BeZn2S3 (R3m)

BeZn2S3 was derived from MgZn2S3 (R3m; itself made from ZnS by substitution) by replacing Mg by Be.

Method
We optimised the atoms and lattice with plane-wave r2SCAN in VASP, keeping the symmetry. We then ran the hybrid HSE06 (VASP) on the result.

Computing times, on virtual CPUs of a shared Intel Xeon server
Method | k-points | One run
r2SCAN (VASP) | 8×8×8 | 3.7 min on 2 CPUs
mBJ (VASP) | 8×8×8 | 2.4 min on 1 CPU
HSE06 (VASP) | 4×4×4 | 4.1 min on 4 CPUs
DD-PBE0 (VASP) | 4×4×4 | 6.4 min on 2 CPUs
One run is the wall time to compute the 6-atom cell from scratch, at fixed geometry with those k-points, plus any analysis of its bands, orbitals and charges, which differs between methods. One run of DD-PBE0 (VASP) leaves out the run for its permittivity.

The formation energy's elemental references include the S8 molecule. For the thermal conductivity, force constants were fitted to randomly displaced supercells, with k-meshes of their own, for the phonons' Boltzmann equation with three-phonon, four-phonon and isotope scattering. The crystal is perfect, ordered and at its 0 K volume, and conduction and scattering by electrons are left out. With r2SCAN or PBEsol, half of about 90 measured crystals came within a fifth and nine in ten within a factor of 2, not counting the softest and most anharmonic, for which no value is given. Where no program gave Born charges under r2SCAN, PBEsol's were used, which in eleven tests changed a value by up to 4%. A random alloy can conduct several times less than an ordered one, and tens of times less if its masses differ widely. A learned potential lacks long-range dipole forces, and is typically 10 to 25% from DFT.

Structure
The crystal is trigonal (R3m). Its primitive cell in extended XYZ format, in Å:
6
Lattice="-3.6872 0 0 1.8436 -3.1932 0 1.8436 1.0644 9.0949" pbc="T T T"
Be 0 -2.129 3.014
S 0 -2.129 6.843
S -1.844 -1.064 3.648
S 0 -2.129 0.923
Zn 0 0 0.061
Zn 1.844 -1.064 5.975

Properties
Band gap (eV): r2SCAN gives 3.44, HSE06 gives 4.10
Formation energy (eV/atom): r2SCAN gives −1.021
Volume per atom (Å³): r2SCAN gives 17.85
Mean lattice thermal conductivity at 300 K (W/(m K)): r2SCAN gives 18.1

In r2SCAN the gap is direct; the valence edge is mainly S p; the conduction edge is mainly S s and Zn s.

Stability
At 0 K, PBEsol in the program VASP finds no imaginary vibration at the zone centre.